Relaxed structures: Ta2WCo9

A uniaxial stress strained Ta2WCo9 along [0001]. Positive strain is tensile. The atoms and the rest of the lattice relaxed, so that the only stress is the imposed one.

Ta2WCo9 (R3m), relaxed in vdW-DF-cx (SIESTA):
{"group": "R3m", "cell": {"a": 5.09, "c": 18.482}, "sites": [["Co", "9b", 0.0035, 0.5017, 0.999], ["Co", "9b", 0.0175, 0.5088, 0.2232], ["Co", "9b", 0.1742, 0.3484, 0.1113], ["Ta", "3a", 0, 0, 0.0003], ["Ta", "3a", 0, 0, 0.7807], ["W", "3a", 0, 0, 0.2186]]}

Ta2WCo9 (R3m), -0.75% uniaxial strain along [0001], relaxed in PBEsol (VASP):
{"group": "R3m", "cell": {"a": 5.078, "c": 18.284}, "sites": [["Co", "9b", 0.0038, 0.5019, 0.999], ["Co", "9b", 0.019, 0.5095, 0.2231], ["Co", "9b", 0.1746, 0.3492, 0.1113], ["Ta", "3a", 0, 0, 0.0002], ["Ta", "3a", 0, 0, 0.7807], ["W", "3a", 0, 0, 0.2187]]}

Ta2WCo9 (R3m), -0.75% uniaxial strain along [0001], relaxed in vdW-DF-cx (SIESTA):
{"group": "R3m", "cell": {"a": 5.098, "c": 18.344}, "sites": [["Co", "9b", 0.0036, 0.5018, 0.9991], ["Co", "9b", 0.0179, 0.509, 0.2232], ["Co", "9b", 0.1744, 0.3488, 0.1112], ["Ta", "3a", 0, 0, 0.0003], ["Ta", "3a", 0, 0, 0.7808], ["W", "3a", 0, 0, 0.2186]]}

Ta2WCo9 (R3m), +0.75% uniaxial strain along [0001], relaxed in PBEsol (VASP):
{"group": "R3m", "cell": {"a": 5.06, "c": 18.561}, "sites": [["Co", "9b", 0.0152, 0.5076, 0.222], ["Co", "9b", 0.1684, 0.3368, 0.3344], ["Co", "9b", 0.1757, 0.3514, 0.1102], ["Ta", "3a", 0, 0, 0.2194], ["Ta", "3a", 0, 0, 0.9997], ["W", "3a", 0, 0, 0.7812]]}

Ta2WCo9 (R3m), +0.75% uniaxial strain along [0001], relaxed in vdW-DF-cx (SIESTA):
{"group": "R3m", "cell": {"a": 5.081, "c": 18.621}, "sites": [["Co", "9b", 0.0033, 0.5016, 0.9989], ["Co", "9b", 0.0172, 0.5086, 0.2232], ["Co", "9b", 0.174, 0.3481, 0.1113], ["Ta", "3a", 0, 0, 0.0003], ["Ta", "3a", 0, 0, 0.7807], ["W", "3a", 0, 0, 0.2187]]}

Ta2WCo9 (R3m), +1.5% uniaxial strain along [0001], relaxed in PBEsol (VASP):
{"group": "R3m", "cell": {"a": 5.052, "c": 18.699}, "sites": [["Co", "9b", 0.0034, 0.5017, 0.9989], ["Co", "9b", 0.0176, 0.5088, 0.2232], ["Co", "9b", 0.1741, 0.3482, 0.1114], ["Ta", "3a", 0, 0, 0.0004], ["Ta", "3a", 0, 0, 0.7805], ["W", "3a", 0, 0, 0.2188]]}

Ta2WCo9 (R3m), +1.5% uniaxial strain along [0001], relaxed in vdW-DF-cx (SIESTA):
{"group": "R3m", "cell": {"a": 5.073, "c": 18.76}, "sites": [["Co", "9b", 0.0031, 0.5015, 0.9989], ["Co", "9b", 0.0168, 0.5084, 0.2233], ["Co", "9b", 0.1739, 0.3478, 0.1113], ["Ta", "3a", 0, 0, 0.0004], ["Ta", "3a", 0, 0, 0.7807], ["W", "3a", 0, 0, 0.2186]]}

Ta2WCo9 (R3m), +1.5% uniaxial strain along [0001], other dimensions held, relaxed in PBEsol (VASP):
{"group": "R3m", "cell": {"a": 5.069, "c": 18.699}, "sites": [["Co", "9b", 0.0035, 0.5017, 0.9989], ["Co", "9b", 0.0178, 0.5089, 0.2232], ["Co", "9b", 0.1742, 0.3483, 0.1114], ["Ta", "3a", 0, 0, 0.0004], ["Ta", "3a", 0, 0, 0.7806], ["W", "3a", 0, 0, 0.2187]]}

Ta2WCo9 (R3m), +1.5% uniaxial strain along [0001], other dimensions held, relaxed in vdW-DF-cx (SIESTA):
{"group": "R3m", "cell": {"a": 5.09, "c": 18.76}, "sites": [["Co", "9b", 0.0032, 0.5016, 0.9989], ["Co", "9b", 0.017, 0.5085, 0.2233], ["Co", "9b", 0.174, 0.348, 0.1113], ["Ta", "3a", 0, 0, 0.0004], ["Ta", "3a", 0, 0, 0.7807], ["W", "3a", 0, 0, 0.2185]]}
